Relaxed structures: InAl3AsSb3

One point defect at a time was put into InAl3AsSb3: In vacancy; As-on-Sb antisite (next to 4 Al); Sb vacancy (next to 2 Al and 2 In). The perfect cell has 32 atoms. Its lattice was held, and the atoms relaxed.

InAl3AsSb3 (Pm), relaxed in SG4 (VASP):
{"group": "Pm", "cell": {"a": 7.483, "b": 4.326, "c": 7.509, "beta": 109.29}, "sites": [["Al", "1a", 0.4902, 0, 0.5104], ["Al", "1a", 0.9981, 0, 0.9969], ["Al", "1b", 0.0167, 0.5, 0.5068], ["As", "1b", 0.3715, 0.5, 0.6109], ["In", "1b", 0.4949, 0.5, 0.9847], ["Sb", "1a", 0.3672, 0, 0.1363], ["Sb", "1a", 0.8739, 0, 0.6228], ["Sb", "1b", 0.8876, 0.5, 0.1311]]}

InAl3AsSb3 (Pm), relaxed in r2SCAN+D4 (our DFT code):
{"group": "Pm", "cell": {"a": 7.493, "b": 4.33, "c": 7.519, "beta": 109.37}, "sites": [["Al", "1a", 0.4905, 0, 0.5094], ["Al", "1a", 0.9986, 0, 0.9981], ["Al", "1b", 0.0159, 0.5, 0.5067], ["As", "1b", 0.3708, 0.5, 0.6104], ["In", "1b", 0.495, 0.5, 0.9844], ["Sb", "1a", 0.3672, 0, 0.1357], ["Sb", "1a", 0.8744, 0, 0.6241], ["Sb", "1b", 0.8877, 0.5, 0.1312]]}

A neutral In vacancy in InAl3AsSb3 (Pm), 32-atom cell, relaxed in r2SCAN (our DFT code):
31
Lattice="-5.0375 0 -7.101 -2.5112 -8.684 7.0956 -2.5112 8.684 7.0956" pbc="T T T"
Al -5.057 -0.05 -7
In -6.17 1.99 -3.527
Al -2.609 -0.058 -3.432
Al -3.752 -2.171 -0.162
Al -3.807 2.166 -0.125
Al -7.568 4.392 0.096
Sb -5.04 -4.323 0.865
Sb -5.04 -0.019 0.865
Sb -5.028 4.335 0.92
Sb -1.33 -2.171 1.061
Al -5.107 -4.298 3.607
In -8.754 -2.171 3.607
Al -5.107 -0.044 3.607
In -8.681 2.352 3.569
Al -5.12 4.4 3.663
Sb -2.515 -3.846 4.335
Sb -2.515 -0.496 4.335
As -6.24 6.513 4.443
As -6.159 -6.521 4.456
As -6.243 -2.171 4.462
As -6.159 2.179 4.456
Sb -2.593 4.242 4.548
Al -2.491 -4.279 7.005
Al -6.337 -2.171 6.982
Al -2.491 -0.063 7.005
Al -6.318 2.176 6.971
Sb -3.781 -6.483 7.847
Sb -3.781 2.142 7.847
Sb -3.82 -2.171 7.905
Sb -7.539 0.007 8.016
Sb -5.105 0.1 11.643

A neutral In vacancy in InAl3AsSb3 (Pm), 32-atom cell, relaxed in PBEsol (our DFT code):
31
Lattice="-5.0233 0 -7.0791 -2.4918 -8.6619 7.065 -2.4918 8.6619 7.065" pbc="T T T"
Al -5.056 -0.071 -6.931
In -6.157 2.029 -3.508
Al -2.623 -0.072 -3.411
As -3.808 -2.165 -2.662
Al -3.724 -2.165 -0.168
Al -3.793 2.162 -0.132
Al -7.548 4.402 0.134
Sb -5.014 -4.31 0.851
Sb -5.014 -0.021 0.851
Sb -5.001 4.326 0.922
Sb -1.362 -2.165 1.193
Al -5.052 -4.293 3.584
In -8.699 -2.165 3.562
Al -5.052 -0.038 3.584
In -8.648 2.302 3.557
Al -5.114 4.403 3.654
Sb -2.441 -3.824 4.244
Sb -2.441 -0.507 4.244
As -6.125 -6.497 4.425
As -6.194 -2.165 4.423
As -6.125 2.166 4.425
Sb -2.595 4.264 4.561
Al -2.457 -4.274 6.923
Al -6.303 -2.165 6.939
Al -2.457 -0.057 6.923
Al -6.285 2.169 6.934
Sb -3.754 -6.458 7.814
Sb -3.78 -2.165 7.836
Sb -3.754 2.127 7.814
Sb -7.493 0.005 7.987
Sb -5.087 0.067 11.626

A neutral In vacancy in InAl3AsSb3 (Pm), 32-atom cell, relaxed in r2SCAN+D4 (our DFT code):
31
Lattice="-5.0236 0 -7.0765 -2.4959 -8.6594 7.0652 -2.4959 8.6594 7.0652" pbc="T T T"
Al -5.045 -0.056 -6.965
In -6.149 1.99 -3.515
Al -2.608 -0.063 -3.419
Al -3.73 -2.165 -0.169
Al -3.793 2.161 -0.128
Al -7.54 4.385 0.1
Sb -5.017 -4.309 0.856
Sb -5.017 -0.02 0.856
Sb -5.006 4.323 0.915
Sb -1.33 -2.165 1.086
Al -5.081 -4.286 3.586
In -8.716 -2.165 3.584
Al -5.081 -0.044 3.586
In -8.645 2.34 3.551
Al -5.104 4.393 3.647
Sb -2.491 -3.826 4.303
Sb -2.491 -0.503 4.303
As -6.128 -6.5 4.432
As -6.213 -2.165 4.436
As -6.128 2.17 4.432
As -6.237 6.495 4.413
Sb -2.585 4.234 4.534
Al -6.308 -2.165 6.947
Al -6.289 2.168 6.937
Al -2.472 -4.267 6.968
Al -2.472 -0.062 6.968
Sb -3.759 -6.463 7.812
Sb -3.759 2.134 7.812
Sb -3.798 -2.165 7.866
Sb -7.502 0.007 7.98
Sb -5.081 0.096 11.599

A neutral As-on-Sb antisite (next to 4 Al) in InAl3AsSb3 (Pm), 32-atom cell, relaxed in r2SCAN (our DFT code):
32
Lattice="-5.0375 0 -7.101 -2.5112 -8.684 7.0956 -2.5112 8.684 7.0956" pbc="T T T"
Al -2.591 0 -3.608
In -6.191 -2.172 -3.524
In -6.191 2.172 -3.524
Al -3.746 -2.16 -0.142
Al -3.746 2.16 -0.142
Al -7.539 0 0.006
Sb -5.027 -4.341 0.883
Sb -5.019 0 0.884
Sb -5.027 4.341 0.883
Al -5.132 -4.321 3.622
In -8.704 -2.164 3.578
Al -5.133 0 3.623
In -8.704 2.164 3.578
Al -5.132 4.321 3.622
As -6.174 -6.526 4.419
As -6.174 6.526 4.419
Sb -2.615 -4.34 4.49
As -6.21 -2.148 4.508
Sb -2.614 0 4.49
As -6.21 2.148 4.508
Sb -2.615 4.34 4.49
Al -6.375 -2.065 7.046
Al -6.375 2.065 7.046
Al -2.516 -4.318 7.107
Al -9.914 0 7.13
Al -2.516 4.318 7.107
Sb -3.735 -6.533 7.884
Sb -3.825 -2.149 7.896
Sb -3.825 2.149 7.896
Sb -3.735 6.533 7.884
As -7.544 0 7.981
Sb -5.127 0 11.597

A neutral As-on-Sb antisite (next to 4 Al) in InAl3AsSb3 (Pm), 32-atom cell, relaxed in PBEsol (our DFT code):
32
Lattice="-5.0233 0 -7.0791 -2.4918 -8.6619 7.065 -2.4918 8.6619 7.065" pbc="T T T"
Al -2.588 0 -3.6
In -6.169 -2.167 -3.517
In -6.169 2.167 -3.517
Al -3.729 -2.154 -0.148
Al -3.729 2.154 -0.148
Al -7.516 -4.305 0.001
Al -7.501 0 0
Al -7.516 4.305 0.001
Sb -4.998 -4.327 0.875
Sb -4.99 0 0.878
Sb -4.998 4.327 0.875
Al -5.109 -4.309 3.6
In -8.661 -2.156 3.554
Al -5.109 0 3.602
In -8.661 2.156 3.554
Al -5.109 4.309 3.6
As -6.142 -6.51 4.39
As -6.142 6.51 4.39
Sb -2.598 -4.331 4.468
As -6.178 -2.143 4.482
Sb -2.597 0 4.469
As -6.178 2.143 4.482
Sb -2.598 4.331 4.468
Al -6.342 -2.061 7.012
Al -6.342 2.061 7.012
Al -9.858 0 7.094
Sb -3.708 -6.516 7.849
Sb -3.708 6.516 7.849
Sb -3.801 -2.143 7.861
As -7.498 0 7.945
Sb -3.801 2.143 7.861
Sb -5.094 0 11.547

A neutral As-on-Sb antisite (next to 4 Al) in InAl3AsSb3 (Pm), 32-atom cell, relaxed in SG4 (VASP):
32
Lattice="-5.0218 0 -7.0736 -2.4876 -8.6526 7.0571 -2.4876 8.6526 7.0571" pbc="T T T"
Al -2.591 0 -3.6
In -6.163 -2.166 -3.512
In -6.163 2.166 -3.512
Al -3.723 -2.151 -0.156
Al -3.723 2.151 -0.156
Al -7.51 -4.299 -0.001
Al -7.494 0 -0.001
Al -7.51 4.299 -0.001
Sb -4.992 -4.321 0.873
Sb -4.983 0 0.876
Sb -4.992 4.321 0.873
In -8.65 -2.153 3.55
In -8.65 2.153 3.55
Al -5.109 -4.303 3.596
Al -5.109 0 3.599
Al -5.109 4.303 3.596
As -6.132 -6.504 4.38
As -6.132 6.504 4.38
Sb -2.599 -4.328 4.462
As -6.169 -2.141 4.477
Sb -2.598 0 4.463
As -6.169 2.141 4.477
Sb -2.599 4.328 4.462
Al -6.339 -2.056 7.001
Al -6.339 2.056 7.001
Al -9.842 0 7.085
Sb -3.702 -6.511 7.841
Sb -3.702 6.511 7.841
Sb -3.8 -2.14 7.851
As -7.488 0 7.937
Sb -3.8 2.14 7.851
Sb -5.091 0 11.534

A neutral As-on-Sb antisite (next to 4 Al) in InAl3AsSb3 (Pm), 32-atom cell, relaxed in r2SCAN+D4 (our DFT code):
32
Lattice="-5.0236 0 -7.0765 -2.4959 -8.6594 7.0652 -2.4959 8.6594 7.0652" pbc="T T T"
Al -2.585 0 -3.598
In -6.166 -2.166 -3.514
In -6.166 2.166 -3.514
Al -3.733 -2.154 -0.145
Al -3.733 2.154 -0.145
Al -7.511 0 0
Sb -5.007 -4.328 0.876
Sb -5 0 0.877
Sb -5.007 4.328 0.876
Al -5.11 -4.308 3.603
In -8.664 -2.158 3.558
Al -5.111 0 3.604
In -8.664 2.158 3.558
Al -5.11 4.308 3.603
As -6.143 -6.508 4.396
As -6.143 6.508 4.396
Sb -2.601 -4.327 4.468
As -6.179 -2.142 4.486
Sb -2.6 0 4.468
As -6.179 2.142 4.486
Sb -2.601 4.327 4.468
Al -6.348 -2.059 7.014
Al -6.348 2.059 7.014
Al -2.501 -4.305 7.077
Al -9.869 0 7.094
Al -2.501 4.305 7.077
Sb -3.715 -6.515 7.848
Sb -3.715 6.515 7.848
Sb -3.807 -2.143 7.861
As -7.51 0 7.945
Sb -3.807 2.143 7.861
Sb -5.099 0 11.545

A neutral Sb vacancy (next to 2 Al and 2 In) in InAl3AsSb3 (Pm), 32-atom cell, spin-polarized, relaxed in r2SCAN (our DFT code):
31
Lattice="-5.0375 0 -7.101 -2.5112 -8.684 7.0956 -2.5112 8.684 7.0956" pbc="T T T"
In -6.219 -2.169 -3.69
Al -3.112 0 -3.717
In -6.219 2.169 -3.69
Al -3.754 -2.137 -0.134
Al -3.754 2.137 -0.134
Al -7.56 -4.249 0.053
Al -7.542 0 0.092
Al -7.56 4.249 0.053
Sb -5 -4.319 0.866
Sb -5.001 0 0.924
Sb -5 4.319 0.866
Al -5.102 -4.283 3.592
Al -5.102 4.283 3.592
Al -5.086 0 3.676
In -8.877 -1.739 4.019
In -8.877 1.739 4.019
As -6.206 -6.498 4.414
As -6.206 6.498 4.414
Sb -2.586 -4.378 4.502
As -6.191 -2.144 4.518
Sb -2.565 0 4.538
As -6.191 2.144 4.518
Sb -2.586 4.378 4.502
Al -6.185 -2.193 7.027
Al -6.185 2.193 7.027
Sb -3.67 -6.616 7.662
Sb -3.67 6.616 7.662
Sb -7.528 0 7.861
Sb -3.779 -2.113 8.191
Sb -3.779 2.113 8.191
Al -4.797 0 13.531

A neutral Sb vacancy (next to 2 Al and 2 In) in InAl3AsSb3 (Pm), 32-atom cell, spin-polarized, relaxed in PBEsol (our DFT code):
31
Lattice="-5.0233 0 -7.0791 -2.4918 -8.6619 7.065 -2.4918 8.6619 7.065" pbc="T T T"
In -6.185 -2.161 -3.693
Al -3.103 0 -3.713
In -6.185 2.161 -3.693
Al -3.735 -2.134 -0.134
Al -3.735 2.134 -0.134
Al -7.53 -4.231 0.052
Al -7.509 0 0.091
Al -7.53 4.231 0.052
Sb -4.975 -4.311 0.855
Sb -4.974 0 0.918
Sb -4.975 4.311 0.855
Al -5.076 -4.269 3.569
Al -5.076 4.269 3.569
Al -5.061 0 3.655
In -8.843 -1.721 4.011
In -8.843 1.721 4.011
As -6.171 -6.474 4.391
As -6.171 6.474 4.391
Sb -2.564 -4.367 4.481
As -6.167 -2.136 4.488
Sb -2.544 0 4.519
As -6.167 2.136 4.488
Sb -2.564 4.367 4.481
Al -6.147 -2.185 6.993
Al -6.147 2.185 6.993
Sb -3.635 -6.609 7.617
Sb -3.635 6.609 7.617
Sb -7.498 0 7.804
Sb -3.759 -2.104 8.182
Sb -3.759 2.104 8.182
Al -4.761 0 13.432

A neutral Sb vacancy (next to 2 Al and 2 In) in InAl3AsSb3 (Pm), 32-atom cell, spin-polarized, relaxed in r2SCAN+D4 (our DFT code):
31
Lattice="-5.0236 0 -7.0765 -2.4959 -8.6594 7.0652 -2.4959 8.6594 7.0652" pbc="T T T"
In -6.192 -2.158 -3.685
Al -3.094 0 -3.705
In -6.192 2.158 -3.685
Al -3.738 -2.132 -0.136
Al -3.738 2.132 -0.136
Al -7.532 -4.234 0.052
Al -7.512 0 0.092
Al -7.532 4.234 0.052
Sb -4.979 -4.307 0.858
Sb -4.979 0 0.918
Sb -4.979 4.307 0.858
Al -5.082 -4.268 3.573
Al -5.082 4.268 3.573
Al -5.067 0 3.657
In -8.85 -1.738 4.007
In -8.85 1.738 4.007
As -6.172 -6.479 4.391
As -6.172 6.479 4.391
Sb -2.572 -4.356 4.482
As -6.168 -2.137 4.492
Sb -2.553 0 4.521
As -6.168 2.137 4.492
Sb -2.572 4.356 4.482
Al -6.156 -2.186 6.994
Al -6.156 2.186 6.994
Sb -3.645 -6.603 7.622
Sb -3.645 6.603 7.622
Sb -7.497 0 7.817
Sb -3.762 -2.106 8.166
Sb -3.762 2.106 8.166
Al -4.764 0 13.446
